Crystal record: Sc2InBN4 (P4/mmm)

Sc2InBN4 was built from Sc2InAlN4 (P4/mmm; itself made from ScN by substitution) by replacing Al by B.

We optimised the atoms and lattice with plane-wave PBEsol in VASP, keeping the symmetry. For comparison we relaxed it with the machine-learned potential SevenNet-0.

Computing times, on virtual CPUs of a shared server
Method | k-points | One run
PBEsol (VASP) | 11×11×4 | 2.5 min on 1 CPU
rSCAN (VASP) | 11×11×4 | 2.5 min on 4 CPUs
SevenNet-0 | n/a | under 1 s on 1 CPU
One run is the wall time to compute the 8-atom cell from scratch, at fixed geometry with those k-points, plus any analysis of its bands, orbitals and charges, which differs between methods.

A machine-learned potential finds that this structure, once disturbed, distorts and gains at least 517 meV per atom. The density of states is a broadened average over interpolated bands, and can be 20% or more from the value at the Fermi level itself.

Formation energy (eV/atom): PBEsol gives −0.603, SevenNet-0 gives −0.563
Volume per atom (Å³): PBEsol gives 11.14, SevenNet-0 gives 11.34
Bulk modulus (GPa): PBEsol gives 118, SevenNet-0 gives 132
Density of states at E_F (states/eV per atom): PBEsol gives 0.11
Shear modulus (GPa): PBEsol gives 82, SevenNet-0 gives 78
Highest phonon at Γ (cm⁻¹): PBEsol gives 1081, SevenNet-0 gives 1098

It has no band gap in PBEsol, and the states at the Fermi level are mainly N p and In s.

At 0 K, PBEsol finds it unstable, with imaginary vibration at the zone centre (down to 565i cm⁻¹).

data_Sc2InBN4
_symmetry_space_group_name_H-M 'P4/mmm'
_symmetry_Int_Tables_number 123
_cell_length_a 3.242
_cell_length_b 3.242
_cell_length_c 8.477
_cell_angle_alpha 90
_cell_angle_beta 90
_cell_angle_gamma 90
loop_
_atom_site_label
_atom_site_fract_x
_atom_site_fract_y
_atom_site_fract_z
N1 0 0 0
N2 0.5 0.5 0.3198
N3 0 0 0.5
B1 0.5 0.5 0.5
Sc1 0 0 0.2815
In1 0.5 0.5 0